Relaxed structures: ScCu4ZnAl2

In ScCu4ZnAl2, one Al atom in 8 (8-fold site) was replaced by Si, Cd or Sn. All runs used one cell of 32 atoms, in which the atoms and the lattice relaxed.

ScCu4ZnAl2 (P4/mmm), relaxed in PBEsol (our DFT code):
{"group": "P4/mmm", "cell": {"a": 4.147, "c": 6.355}, "sites": [["Al", "1b", 0, 0, 0.5], ["Al", "1c", 0.5, 0.5, 0], ["Cu", "4i", 0, 0.5, 0.2686], ["Sc", "1a", 0, 0, 0], ["Zn", "1d", 0.5, 0.5, 0.5]]}

ScCu4ZnAl2 (P4/mmm), relaxed in BEEF-vdW (VASP):
{"group": "P4/mmm", "cell": {"a": 4.223, "c": 6.501}, "sites": [["Al", "1b", 0, 0, 0.5], ["Al", "1c", 0.5, 0.5, 0], ["Cu", "4i", 0, 0.5, 0.2662], ["Sc", "1a", 0, 0, 0], ["Zn", "1d", 0.5, 0.5, 0.5]]}

ScCu4ZnAl2 (P4/mmm), relaxed in r2SCAN+rVV10+SOC (our DFT code):
{"group": "P4/mmm", "cell": {"a": 4.159, "c": 6.33}, "sites": [["Al", "1b", 0, 0, 0.5], ["Al", "1c", 0.5, 0.5, 0], ["Cu", "4i", 0, 0.5, 0.2693], ["Sc", "1a", 0, 0, 0], ["Zn", "1d", 0.5, 0.5, 0.5]]}

ScCu4ZnAl2 (P4/mmm), relaxed in HSE06 (our DFT code):
{"group": "P4/mmm", "cell": {"a": 4.242, "c": 6.328}, "sites": [["Al", "1b", 0, 0, 0.5], ["Al", "1c", 0.5, 0.5, 0], ["Cu", "4i", 0, 0.5, 0.2671], ["Sc", "1a", 0, 0, 0], ["Zn", "1d", 0.5, 0.5, 0.5]]}

Si substituting for Al (8-fold site) in ScCu4ZnAl2 (P4/mmm), 1 in 8, relaxed in r2SCAN (our DFT code):
{"group": "I4/mmm", "cell": {"a": 8.365, "c": 12.58}, "sites": [["Al", "2b", 0, 0, 0.5], ["Al", "4c", 0, 0.5, 0], ["Al", "8f", 0.25, 0.25, 0.25], ["Cu", "16n", 0, 0.2473, 0.1113], ["Cu", "16n", 0, 0.2491, 0.3833], ["Sc", "4d", 0, 0.5, 0.25], ["Sc", "4e", 0, 0, 0.2475], ["Si", "2a", 0, 0, 0], ["Zn", "8h", 0.2449, 0.2449, 0.5]]}

Si substituting for Al (8-fold site) in ScCu4ZnAl2 (P4/mmm), 1 in 8, relaxed in PBEsol (our DFT code):
{"group": "I4/mmm", "cell": {"a": 8.285, "c": 12.676}, "sites": [["Al", "2b", 0, 0, 0.5], ["Al", "4c", 0, 0.5, 0], ["Al", "8f", 0.25, 0.25, 0.25], ["Cu", "16n", 0, 0.247, 0.1116], ["Cu", "16n", 0, 0.2491, 0.3829], ["Sc", "4d", 0, 0.5, 0.25], ["Sc", "4e", 0, 0, 0.2477], ["Si", "2a", 0, 0, 0], ["Zn", "8h", 0.245, 0.245, 0.5]]}

Si substituting for Al (8-fold site) in ScCu4ZnAl2 (P4/mmm), 1 in 8, relaxed in BEEF-vdW (VASP):
{"group": "I4/mmm", "cell": {"a": 8.482, "c": 12.812}, "sites": [["Al", "2b", 0, 0, 0.5], ["Al", "4c", 0, 0.5, 0], ["Al", "8f", 0.25, 0.25, 0.25], ["Cu", "16n", 0, 0.2483, 0.1128], ["Cu", "16n", 0, 0.2489, 0.3814], ["Sc", "4d", 0, 0.5, 0.25], ["Sc", "4e", 0, 0, 0.2469], ["Si", "2a", 0, 0, 0], ["Zn", "8h", 0.2447, 0.2447, 0.5]]}

Si substituting for Al (8-fold site) in ScCu4ZnAl2 (P4/mmm), 1 in 8, relaxed in r2SCAN+rVV10+SOC (our DFT code):
{"group": "I4/mmm", "cell": {"a": 8.34, "c": 12.532}, "sites": [["Al", "2b", 0, 0, 0.5], ["Al", "4c", 0, 0.5, 0], ["Al", "8f", 0.25, 0.25, 0.25], ["Cu", "16n", 0, 0.2473, 0.1115], ["Cu", "16n", 0, 0.2491, 0.3832], ["Sc", "4d", 0, 0.5, 0.25], ["Sc", "4e", 0, 0, 0.2476], ["Si", "2a", 0, 0, 0], ["Zn", "8h", 0.2451, 0.2451, 0.5]]}

Si substituting for Al (8-fold site) in ScCu4ZnAl2 (P4/mmm), 1 in 8, relaxed in HSE06 (our DFT code):
{"group": "I4/mmm", "cell": {"a": 8.611, "c": 12.226}, "sites": [["Al", "2b", 0, 0, 0.5], ["Al", "4c", 0, 0.5, 0], ["Al", "8f", 0.25, 0.25, 0.25], ["Cu", "16n", 0, 0.2483, 0.3807], ["Cu", "16n", 0, 0.2493, 0.1136], ["Sc", "4d", 0, 0.5, 0.25], ["Sc", "4e", 0, 0, 0.2459], ["Si", "2a", 0, 0, 0], ["Zn", "8h", 0.2446, 0.2446, 0.5]]}

Cd substituting for Al (8-fold site) in ScCu4ZnAl2 (P4/mmm), 1 in 8, relaxed in r2SCAN (our DFT code):
{"group": "I4/mmm", "cell": {"a": 8.451, "c": 12.526}, "sites": [["Al", "2b", 0, 0, 0.5], ["Al", "4c", 0, 0.5, 0], ["Al", "8f", 0.25, 0.25, 0.25], ["Cd", "2a", 0, 0, 0], ["Cu", "16n", 0, 0.2504, 0.3843], ["Cu", "16n", 0, 0.2574, 0.1199], ["Sc", "4d", 0, 0.5, 0.25], ["Sc", "4e", 0, 0, 0.2508], ["Zn", "8h", 0.2491, 0.2491, 0]]}

Cd substituting for Al (8-fold site) in ScCu4ZnAl2 (P4/mmm), 1 in 8, relaxed in PBEsol (our DFT code):
{"group": "I4/mmm", "cell": {"a": 8.402, "c": 12.515}, "sites": [["Al", "2b", 0, 0, 0.5], ["Al", "4c", 0, 0.5, 0], ["Al", "8f", 0.25, 0.25, 0.25], ["Cd", "2a", 0, 0, 0], ["Cu", "16n", 0, 0.2504, 0.384], ["Cu", "16n", 0, 0.2572, 0.1203], ["Sc", "4d", 0, 0.5, 0.25], ["Sc", "4e", 0, 0, 0.2506], ["Zn", "8h", 0.2488, 0.2488, 0]]}

Cd substituting for Al (8-fold site) in ScCu4ZnAl2 (P4/mmm), 1 in 8, relaxed in BEEF-vdW (VASP):
{"group": "I4/mmm", "cell": {"a": 8.571, "c": 12.8}, "sites": [["Al", "2b", 0, 0, 0.5], ["Al", "4c", 0, 0.5, 0], ["Al", "8f", 0.25, 0.25, 0.25], ["Cd", "2a", 0, 0, 0], ["Cu", "16n", 0, 0.2504, 0.383], ["Cu", "16n", 0, 0.2577, 0.122], ["Sc", "4d", 0, 0.5, 0.25], ["Sc", "4e", 0, 0, 0.2513], ["Zn", "8h", 0.2488, 0.2488, 0]]}

Cd substituting for Al (8-fold site) in ScCu4ZnAl2 (P4/mmm), 1 in 8, relaxed in r2SCAN+rVV10+SOC (our DFT code):
{"group": "I4/mmm", "cell": {"a": 8.428, "c": 12.463}, "sites": [["Al", "2b", 0, 0, 0.5], ["Al", "4c", 0, 0.5, 0], ["Al", "8f", 0.25, 0.25, 0.25], ["Cd", "2a", 0, 0, 0], ["Cu", "16n", 0, 0.2504, 0.3841], ["Cu", "16n", 0, 0.2572, 0.1199], ["Sc", "4d", 0, 0.5, 0.25], ["Sc", "4e", 0, 0, 0.2507], ["Zn", "8h", 0.2491, 0.2491, 0]]}

Cd substituting for Al (8-fold site) in ScCu4ZnAl2 (P4/mmm), 1 in 8, relaxed in HSE06 (our DFT code):
{"group": "I4/mmm", "cell": {"a": 8.613, "c": 12.418}, "sites": [["Al", "2b", 0, 0, 0.5], ["Al", "4c", 0, 0.5, 0], ["Al", "8f", 0.25, 0.25, 0.25], ["Cd", "2a", 0, 0, 0], ["Cu", "16n", 0, 0.2509, 0.3827], ["Cu", "16n", 0, 0.2561, 0.1219], ["Sc", "4d", 0, 0.5, 0.25], ["Sc", "4e", 0, 0, 0.2514], ["Zn", "8h", 0.2482, 0.2482, 0]]}

Sn substituting for Al (8-fold site) in ScCu4ZnAl2 (P4/mmm), 1 in 8, relaxed in r2SCAN (our DFT code):
{"group": "I4/mmm", "cell": {"a": 8.381, "c": 12.821}, "sites": [["Al", "2b", 0, 0, 0.5], ["Al", "4c", 0, 0.5, 0], ["Al", "8f", 0.25, 0.25, 0.25], ["Cu", "16n", 0, 0.2499, 0.3839], ["Cu", "16n", 0, 0.2601, 0.1184], ["Sc", "4d", 0, 0.5, 0.25], ["Sc", "4e", 0, 0, 0.2487], ["Sn", "2a", 0, 0, 0], ["Zn", "8h", 0.2454, 0.2454, 0.5]]}

Sn substituting for Al (8-fold site) in ScCu4ZnAl2 (P4/mmm), 1 in 8, relaxed in PBEsol (our DFT code):
{"group": "I4/mmm", "cell": {"a": 8.307, "c": 12.888}, "sites": [["Al", "2b", 0, 0, 0.5], ["Al", "4c", 0, 0.5, 0], ["Al", "8f", 0.25, 0.25, 0.25], ["Cu", "16n", 0, 0.2496, 0.3834], ["Cu", "16n", 0, 0.26, 0.1187], ["Sc", "4d", 0, 0.5, 0.25], ["Sc", "4e", 0, 0, 0.2483], ["Sn", "2a", 0, 0, 0], ["Zn", "8h", 0.2456, 0.2456, 0.5]]}

Sn substituting for Al (8-fold site) in ScCu4ZnAl2 (P4/mmm), 1 in 8, relaxed in BEEF-vdW (VASP):
{"group": "I4/mmm", "cell": {"a": 8.461, "c": 13.213}, "sites": [["Al", "2b", 0, 0, 0.5], ["Al", "4c", 0, 0.5, 0], ["Al", "8f", 0.25, 0.25, 0.25], ["Cu", "16n", 0, 0.2492, 0.382], ["Cu", "16n", 0, 0.2606, 0.12], ["Sc", "4d", 0, 0.5, 0.25], ["Sc", "4e", 0, 0, 0.2479], ["Sn", "2a", 0, 0, 0], ["Zn", "8h", 0.2452, 0.2452, 0.5]]}

Sn substituting for Al (8-fold site) in ScCu4ZnAl2 (P4/mmm), 1 in 8, relaxed in r2SCAN+rVV10+SOC (our DFT code):
{"group": "I4/mmm", "cell": {"a": 8.383, "c": 12.677}, "sites": [["Al", "2b", 0, 0, 0.5], ["Al", "4c", 0, 0.5, 0], ["Al", "8f", 0.25, 0.25, 0.25], ["Cu", "16n", 0, 0.2499, 0.3836], ["Cu", "16n", 0, 0.2598, 0.1185], ["Sc", "4d", 0, 0.5, 0.25], ["Sc", "4e", 0, 0, 0.2488], ["Sn", "2a", 0, 0, 0], ["Zn", "8h", 0.2455, 0.2455, 0.5]]}

Sn substituting for Al (8-fold site) in ScCu4ZnAl2 (P4/mmm), 1 in 8, relaxed in HSE06 (our DFT code) (doubtful: it relaxed to a cell whose proportions differ from the given one's by over 8%):
{"group": "I4/mmm", "cell": {"a": 8.698, "c": 12.254}, "sites": [["Al", "2a", 0, 0, 0], ["Al", "4c", 0, 0.5, 0], ["Al", "8f", 0.25, 0.25, 0.25], ["Cu", "16n", 0, 0.2502, 0.1193], ["Cu", "16n", 0, 0.2591, 0.3796], ["Sc", "4d", 0, 0.5, 0.25], ["Sc", "4e", 0, 0, 0.251], ["Sn", "2b", 0, 0, 0.5], ["Zn", "8h", 0.2448, 0.2448, 0]]}
